Computed properties of Cs2TaOF5 (I4mm)

Cs2TaOF5 was built from Cs2VOF5 (I4mm) by replacing V by Ta.

The geometry is from r2SCAN (our DFT code, 500 eV cutoff) under symmetry constraints. Single-point runs followed with the hybrid HSE06 (VASP) and the hybrid DD-RSH-CAM+SOC (our DFT code). Values from PBEsol (our DFT code) follow a separate relaxation.

Computing times, on virtual CPUs of a shared AMD EPYC server
Method | k-points | One run
r2SCAN (our DFT code) | 5×5×5 | 39 s on 1 CPU
PBEsol (our DFT code) | 5×5×5 | 23 s on 1 CPU
r2SCAN+D3(BJ)-ATM (our DFT code) | 5×5×5 | 17 s on 1 CPU
HLE17 (VASP) | 5×5×5 | not given
HSE06 (VASP) | 3×3×3 | not given
DD-RSH-CAM+SOC (our DFT code) | 3×3×3 | 4.3 min on 2 CPUs
One run is the wall time to compute the 9-atom cell from scratch, at fixed geometry with those k-points, plus any analysis of its bands, orbitals and charges, which differs between methods. One run of DD-RSH-CAM+SOC (our DFT code) leaves out the run for its permittivity.

DD-RSH-CAM is a range-separated dielectric-dependent hybrid on PBE, with full exact exchange at short range and a share 1/ε∞ at long range. Its range is here the published mean, and isn't fitted. By the cell's electronic permittivity in r2SCAN, 1/ε∞ is 46.5%.

The crystal is tetragonal (I4mm). Its primitive cell in extended XYZ format, in Å:
9
Lattice="-3.1453 3.1453 4.9453 3.1453 -3.1453 4.9453 3.1453 3.1453 -4.9453" pbc="T T T"
O 0 0 0.607
F 0 0 4.469
F 1.369 1.369 2.599
F -1.369 1.369 2.599
F 1.777 1.777 -2.347
F 1.369 -1.369 2.599
Ta 0 0 2.384
Cs 3.145 0 4.917
Cs 0 3.145 4.917

Ta has 5 F at 1.95 to 2.08 and 1 O at 1.78 Å.

Band gap (eV): r2SCAN gives 5.69, HSE06 gives 6.90, PBEsol gives 5.17, DD-RSH-CAM+SOC gives 10.43
Formation energy (eV/atom): r2SCAN gives −3.326, PBEsol gives −3.092
Volume per atom (Å³): r2SCAN gives 21.74, PBEsol gives 21.50
Mean static permittivity: r2SCAN gives 6.1, PBEsol gives 7.4
Bulk modulus (GPa): PBEsol gives 14
Long-wavelength refractive index: r2SCAN gives 1.47, PBEsol gives 1.50
Shear modulus (GPa): PBEsol gives 5
Debye temperature from elasticity (K): PBEsol gives 122

In r2SCAN the gap is nearly direct; the valence edge is mainly O p; the conduction edge is mainly Ta d. The machine-learned potential MACE-MPA-0 disagrees on the volume per atom, giving 23.40 Å³.

At 0 K, r2SCAN finds no imaginary vibration at the zone centre, though PBEsol finds a vibration that is very soft or unstable.